Relaxed structures: TaNb3C2N2

In TaNb3C2N2, every Ta atom was replaced by V, Zr or Mo. Each began in the structure of TaNb3C2N2, and the atoms and the lattice relaxed within its symmetry.

TaNb3C2N2 (P3m1), relaxed in optB86b-vdW (VASP):
{"group": "P3m1", "cell": {"a": 3.007, "c": 11.525}, "sites": [["C", "1c", "2/3", "1/3", 0.2473], ["C", "1c", "2/3", "1/3", 0.5045], ["N", "1c", "2/3", "1/3", 0.7515], ["N", "1c", "2/3", "1/3", 0.9962], ["Nb", "1a", 0, 0, 0.126], ["Nb", "1a", 0, 0, 0.3753], ["Nb", "1a", 0, 0, 0.8751], ["Ta", "1a", 0, 0, 0.6241]]}

TaNb3C2N2 (P3m1), relaxed in BEEF-vdW (VASP):
{"group": "P3m1", "cell": {"a": 3.009, "c": 11.517}, "sites": [["C", "1c", "2/3", "1/3", 0.247], ["C", "1c", "2/3", "1/3", 0.5034], ["N", "1c", "2/3", "1/3", 0.7528], ["N", "1c", "2/3", "1/3", 0.9964], ["Nb", "1a", 0, 0, 0.1265], ["Nb", "1a", 0, 0, 0.3749], ["Nb", "1a", 0, 0, 0.8755], ["Ta", "1a", 0, 0, 0.6236]]}

TaNb3C2N2 (P3m1), relaxed in r2SCAN+SOC (our DFT code):
{"group": "P3m1", "cell": {"a": 3.001, "c": 11.459}, "sites": [["C", "1c", "2/3", "1/3", 0.247], ["C", "1c", "2/3", "1/3", 0.5042], ["N", "1c", "2/3", "1/3", 0.7523], ["N", "1c", "2/3", "1/3", 0.9961], ["Nb", "1a", 0, 0, 0.1263], ["Nb", "1a", 0, 0, 0.3751], ["Nb", "1a", 0, 0, 0.8753], ["Ta", "1a", 0, 0, 0.6238]]}

TaNb3C2N2 (P3m1), relaxed in HSE12+SOC (our DFT code):
{"group": "P3m1", "cell": {"a": 2.982, "c": 11.381}, "sites": [["C", "1c", "2/3", "1/3", 0.247], ["C", "1c", "2/3", "1/3", 0.5033], ["N", "1c", "2/3", "1/3", 0.7524], ["N", "1c", "2/3", "1/3", 0.9968], ["Nb", "1a", 0, 0, 0.1263], ["Nb", "1a", 0, 0, 0.3747], ["Nb", "1a", 0, 0, 0.8756], ["Ta", "1a", 0, 0, 0.6239]]}

VNb3C2N2 (P3m1), relaxed in r2SCAN+SOC (our DFT code):
{"group": "P3m1", "cell": {"a": 2.959, "c": 11.237}, "sites": [["C", "1c", "2/3", "1/3", 0.2501], ["C", "1c", "2/3", "1/3", 0.5147], ["N", "1c", "2/3", "1/3", 0.7447], ["N", "1c", "2/3", "1/3", 0.9931], ["Nb", "1a", 0, 0, 0.1253], ["Nb", "1a", 0, 0, 0.3803], ["Nb", "1a", 0, 0, 0.868], ["V", "1a", 0, 0, 0.6237]]}

VNb3C2N2 (P3m1), relaxed in HSE12+SOC (our DFT code):
{"group": "P3m1", "cell": {"a": 2.937, "c": 11.142}, "sites": [["C", "1c", "2/3", "1/3", 0.2505], ["C", "1c", "2/3", "1/3", 0.5153], ["N", "1c", "2/3", "1/3", 0.7445], ["N", "1c", "2/3", "1/3", 0.9933], ["Nb", "1a", 0, 0, 0.1252], ["Nb", "1a", 0, 0, 0.3803], ["Nb", "1a", 0, 0, 0.8677], ["V", "1a", 0, 0, 0.6232]]}

ZrNb3C2N2 (P3m1), relaxed in r2SCAN (our DFT code):
{"group": "P3m1", "cell": {"a": 3.049, "c": 11.511}, "sites": [["C", "1c", "2/3", "1/3", 0.2448], ["C", "1c", "2/3", "1/3", 0.4956], ["N", "1c", "2/3", "1/3", 0.7597], ["N", "1c", "2/3", "1/3", 0.998], ["Nb", "1a", 0, 0, 0.1269], ["Nb", "1a", 0, 0, 0.3734], ["Nb", "1a", 0, 0, 0.8776], ["Zr", "1a", 0, 0, 0.6239]]}

ZrNb3C2N2 (P3m1), relaxed in PBEsol (our DFT code):
{"group": "P3m1", "cell": {"a": 3.023, "c": 11.461}, "sites": [["C", "1c", "2/3", "1/3", 0.2447], ["C", "1c", "2/3", "1/3", 0.4948], ["N", "1c", "2/3", "1/3", 0.7606], ["N", "1c", "2/3", "1/3", 0.9982], ["Nb", "1a", 0, 0, 0.1262], ["Nb", "1a", 0, 0, 0.3733], ["Nb", "1a", 0, 0, 0.8777], ["Zr", "1a", 0, 0, 0.6245]]}

ZrNb3C2N2 (P3m1), relaxed in BEEF-vdW (VASP):
{"group": "P3m1", "cell": {"a": 3.055, "c": 11.572}, "sites": [["C", "1c", "2/3", "1/3", 0.2448], ["C", "1c", "2/3", "1/3", 0.4948], ["N", "1c", "2/3", "1/3", 0.7603], ["N", "1c", "2/3", "1/3", 0.9983], ["Nb", "1a", 0, 0, 0.127], ["Nb", "1a", 0, 0, 0.3734], ["Nb", "1a", 0, 0, 0.8777], ["Zr", "1a", 0, 0, 0.6238]]}

ZrNb3C2N2 (P3m1), relaxed in r2SCAN+SOC (our DFT code):
{"group": "P3m1", "cell": {"a": 3.049, "c": 11.511}, "sites": [["C", "1c", "2/3", "1/3", 0.2448], ["C", "1c", "2/3", "1/3", 0.4956], ["N", "1c", "2/3", "1/3", 0.7598], ["N", "1c", "2/3", "1/3", 0.998], ["Nb", "1a", 0, 0, 0.1269], ["Nb", "1a", 0, 0, 0.3734], ["Nb", "1a", 0, 0, 0.8776], ["Zr", "1a", 0, 0, 0.6239]]}

ZrNb3C2N2 (P3m1), relaxed in HSE06 (our DFT code):
{"group": "P3m1", "cell": {"a": 3.033, "c": 11.43}, "sites": [["C", "1c", "2/3", "1/3", 0.2452], ["C", "1c", "2/3", "1/3", 0.4961], ["N", "1c", "2/3", "1/3", 0.7597], ["N", "1c", "2/3", "1/3", 0.9978], ["Nb", "1a", 0, 0, 0.1271], ["Nb", "1a", 0, 0, 0.3732], ["Nb", "1a", 0, 0, 0.8775], ["Zr", "1a", 0, 0, 0.6235]]}

ZrNb3C2N2 (P3m1), relaxed in HSE12+SOC (our DFT code):
{"group": "P3m1", "cell": {"a": 3.03, "c": 11.41}, "sites": [["C", "1c", "2/3", "1/3", 0.2455], ["C", "1c", "2/3", "1/3", 0.4967], ["N", "1c", "2/3", "1/3", 0.7592], ["N", "1c", "2/3", "1/3", 0.9977], ["Nb", "1a", 0, 0, 0.1272], ["Nb", "1a", 0, 0, 0.3731], ["Nb", "1a", 0, 0, 0.8774], ["Zr", "1a", 0, 0, 0.6233]]}

MoNb3C2N2 (P3m1), relaxed in PBEsol (our DFT code):
{"group": "P3m1", "cell": {"a": 2.945, "c": 11.394}, "sites": [["C", "1c", "2/3", "1/3", 0.2488], ["C", "1c", "2/3", "1/3", 0.51], ["Mo", "1a", 0, 0, 0.6256], ["N", "1c", "2/3", "1/3", 0.7469], ["N", "1c", "2/3", "1/3", 0.9953], ["Nb", "1a", 0, 0, 0.1252], ["Nb", "1a", 0, 0, 0.3747], ["Nb", "1a", 0, 0, 0.8734]]}

MoNb3C2N2 (P3m1), relaxed in optB86b-vdW (VASP):
{"group": "P3m1", "cell": {"a": 2.971, "c": 11.517}, "sites": [["C", "1c", "2/3", "1/3", 0.2492], ["C", "1c", "2/3", "1/3", 0.511], ["Mo", "1a", 0, 0, 0.6254], ["N", "1c", "2/3", "1/3", 0.7454], ["N", "1c", "2/3", "1/3", 0.9952], ["Nb", "1a", 0, 0, 0.1256], ["Nb", "1a", 0, 0, 0.3751], ["Nb", "1a", 0, 0, 0.8731]]}

MoNb3C2N2 (P3m1), relaxed in BEEF-vdW (VASP):
{"group": "P3m1", "cell": {"a": 2.974, "c": 11.507}, "sites": [["C", "1c", "2/3", "1/3", 0.2489], ["C", "1c", "2/3", "1/3", 0.5098], ["Mo", "1a", 0, 0, 0.6249], ["N", "1c", "2/3", "1/3", 0.7471], ["N", "1c", "2/3", "1/3", 0.9953], ["Nb", "1a", 0, 0, 0.1259], ["Nb", "1a", 0, 0, 0.3745], ["Nb", "1a", 0, 0, 0.8735]]}

MoNb3C2N2 (P3m1), relaxed in r2SCAN+SOC (our DFT code):
{"group": "P3m1", "cell": {"a": 2.966, "c": 11.46}, "sites": [["C", "1c", "2/3", "1/3", 0.2488], ["C", "1c", "2/3", "1/3", 0.5105], ["Mo", "1a", 0, 0, 0.6253], ["N", "1c", "2/3", "1/3", 0.7468], ["N", "1c", "2/3", "1/3", 0.9951], ["Nb", "1a", 0, 0, 0.1257], ["Nb", "1a", 0, 0, 0.3744], ["Nb", "1a", 0, 0, 0.8735]]}

MoNb3C2N2 (P3m1), relaxed in HSE06 (our DFT code):
{"group": "P3m1", "cell": {"a": 2.947, "c": 11.387}, "sites": [["C", "1c", "2/3", "1/3", 0.2488], ["C", "1c", "2/3", "1/3", 0.5106], ["Mo", "1a", 0, 0, 0.6254], ["N", "1c", "2/3", "1/3", 0.7464], ["N", "1c", "2/3", "1/3", 0.9952], ["Nb", "1a", 0, 0, 0.1258], ["Nb", "1a", 0, 0, 0.3742], ["Nb", "1a", 0, 0, 0.8735]]}

MoNb3C2N2 (P3m1), relaxed in HSE12+SOC (our DFT code):
{"group": "P3m1", "cell": {"a": 2.943, "c": 11.371}, "sites": [["C", "1c", "2/3", "1/3", 0.2488], ["C", "1c", "2/3", "1/3", 0.5107], ["Mo", "1a", 0, 0, 0.6254], ["N", "1c", "2/3", "1/3", 0.7463], ["N", "1c", "2/3", "1/3", 0.9953], ["Nb", "1a", 0, 0, 0.1259], ["Nb", "1a", 0, 0, 0.3741], ["Nb", "1a", 0, 0, 0.8735]]}

ZrNb3C2N2 (P3m1), held on the lattice of TaNb3C2N2, relaxed in r2SCAN (our DFT code):
{"group": "P3m1", "cell": {"a": 3.001, "c": 11.46}, "sites": [["C", "1c", "2/3", "1/3", 0.245], ["C", "1c", "2/3", "1/3", 0.4955], ["N", "1c", "2/3", "1/3", 0.7595], ["N", "1c", "2/3", "1/3", 0.9983], ["Nb", "1a", 0, 0, 0.1266], ["Nb", "1a", 0, 0, 0.3734], ["Nb", "1a", 0, 0, 0.8775], ["Zr", "1a", 0, 0, 0.6242]]}

ZrNb3C2N2 (P3m1), held on the lattice of TaNb3C2N2, relaxed in PBEsol (our DFT code):
{"group": "P3m1", "cell": {"a": 2.98, "c": 11.404}, "sites": [["C", "1c", "2/3", "1/3", 0.2449], ["C", "1c", "2/3", "1/3", 0.4948], ["N", "1c", "2/3", "1/3", 0.7603], ["N", "1c", "2/3", "1/3", 0.9984], ["Nb", "1a", 0, 0, 0.1259], ["Nb", "1a", 0, 0, 0.3733], ["Nb", "1a", 0, 0, 0.8776], ["Zr", "1a", 0, 0, 0.6247]]}

ZrNb3C2N2 (P3m1), held on the lattice of TaNb3C2N2, relaxed in BEEF-vdW (VASP):
{"group": "P3m1", "cell": {"a": 3.009, "c": 11.517}, "sites": [["C", "1c", "2/3", "1/3", 0.245], ["C", "1c", "2/3", "1/3", 0.4948], ["N", "1c", "2/3", "1/3", 0.76], ["N", "1c", "2/3", "1/3", 0.9985], ["Nb", "1a", 0, 0, 0.1268], ["Nb", "1a", 0, 0, 0.3734], ["Nb", "1a", 0, 0, 0.8777], ["Zr", "1a", 0, 0, 0.624]]}

ZrNb3C2N2 (P3m1), held on the lattice of TaNb3C2N2, relaxed in r2SCAN+SOC (our DFT code):
{"group": "P3m1", "cell": {"a": 3.001, "c": 11.459}, "sites": [["C", "1c", "2/3", "1/3", 0.245], ["C", "1c", "2/3", "1/3", 0.4955], ["N", "1c", "2/3", "1/3", 0.7595], ["N", "1c", "2/3", "1/3", 0.9982], ["Nb", "1a", 0, 0, 0.1266], ["Nb", "1a", 0, 0, 0.3734], ["Nb", "1a", 0, 0, 0.8775], ["Zr", "1a", 0, 0, 0.6241]]}

ZrNb3C2N2 (P3m1), held on the lattice of TaNb3C2N2, relaxed in HSE06 (our DFT code):
{"group": "P3m1", "cell": {"a": 2.986, "c": 11.397}, "sites": [["C", "1c", "2/3", "1/3", 0.2453], ["C", "1c", "2/3", "1/3", 0.496], ["N", "1c", "2/3", "1/3", 0.7594], ["N", "1c", "2/3", "1/3", 0.9981], ["Nb", "1a", 0, 0, 0.1268], ["Nb", "1a", 0, 0, 0.3732], ["Nb", "1a", 0, 0, 0.8774], ["Zr", "1a", 0, 0, 0.6238]]}

ZrNb3C2N2 (P3m1), held on the lattice of TaNb3C2N2, relaxed in HSE12+SOC (our DFT code):
{"group": "P3m1", "cell": {"a": 2.982, "c": 11.381}, "sites": [["C", "1c", "2/3", "1/3", 0.2456], ["C", "1c", "2/3", "1/3", 0.4964], ["N", "1c", "2/3", "1/3", 0.759], ["N", "1c", "2/3", "1/3", 0.998], ["Nb", "1a", 0, 0, 0.1269], ["Nb", "1a", 0, 0, 0.3731], ["Nb", "1a", 0, 0, 0.8773], ["Zr", "1a", 0, 0, 0.6236]]}
